Computed properties of Cs2Mg2Au2SeS3 (Cm)

Cs2Mg2Au2SeS3 was built from CsMgAuTe2 (Cmme) by replacing Te by S, then replacing 25% of the S by Se in an ordered pattern.

We optimised the atoms and lattice with plane-wave r2SCAN in our DFT code, keeping the symmetry. We then ran the hybrid HSE06 (VASP) and TASK (VASP) on the result. For comparison we relaxed it with PBEsol (our DFT code).

Computing times, on virtual CPUs of a shared AMD EPYC server
Method | k-points | One run
r2SCAN (our DFT code) | 5×5×5 | 2.4 min on 1 CPU
PBEsol (our DFT code) | 5×5×5 | 93 s on 1 CPU
TASK (VASP) | 5×5×5 | not given
HSE06 (VASP) | 3×3×3 | not given
PBE0 (our DFT code) | 3×3×3 | 86 s on 2 CPUs
One run is the wall time to compute the 10-atom cell from scratch, at fixed geometry with those k-points, plus any analysis of its bands, orbitals and charges, which differs between methods.

The formation energy's elemental references include the S8 molecule. TASK is a meta-GGA for band gaps, whose exchange depends strongly on the kinetic energy density, with LDA correlation.

The crystal is monoclinic (Cm). Its primitive cell in POSCAR format:
Cs2Mg2Au2SeS3
1.0
3.2279 -7.1586 -0.0091
3.2279 7.1586 0.0091
0 0.0076 6.0896
Mg Se S Cs Au
2 1 3 2 2
Direct
0.2545 0.2511 0.0064
0.7489 0.7455 0.0064
0.8915 0.1085 0.7935
0.1055 0.8945 0.194
0.6022 0.3978 0.8035
0.3992 0.6008 0.2035
0.7467 0.2533 0.2786
0.249 0.751 0.7224
0.0019 0.9981 0.4884
0.5007 0.4993 0.5034

At 0 K, r2SCAN finds no imaginary vibration at the zone centre.

Band gap (eV): r2SCAN gives 2.58, HSE06 gives 3.09, PBEsol gives 2.00, TASK gives 3.60
Formation energy (eV/atom): r2SCAN gives −1.217, PBEsol gives −1.034
Volume per atom (Å³): r2SCAN gives 28.14, PBEsol gives 26.91
Mean static permittivity: r2SCAN gives 9.1, PBEsol gives 10.6
Bulk modulus (GPa): PBEsol gives 24
Harmonic-mean electron mass (m_e): r2SCAN gives 0.445, PBEsol gives 0.396, TASK gives 0.477
Long-wavelength refractive index: r2SCAN gives 2.10, PBEsol gives 2.26
Shear modulus (GPa): PBEsol gives 10

In r2SCAN the gap is direct; the valence edge is mainly Au d and Au s; the conduction edge is mainly Cs d and Au p.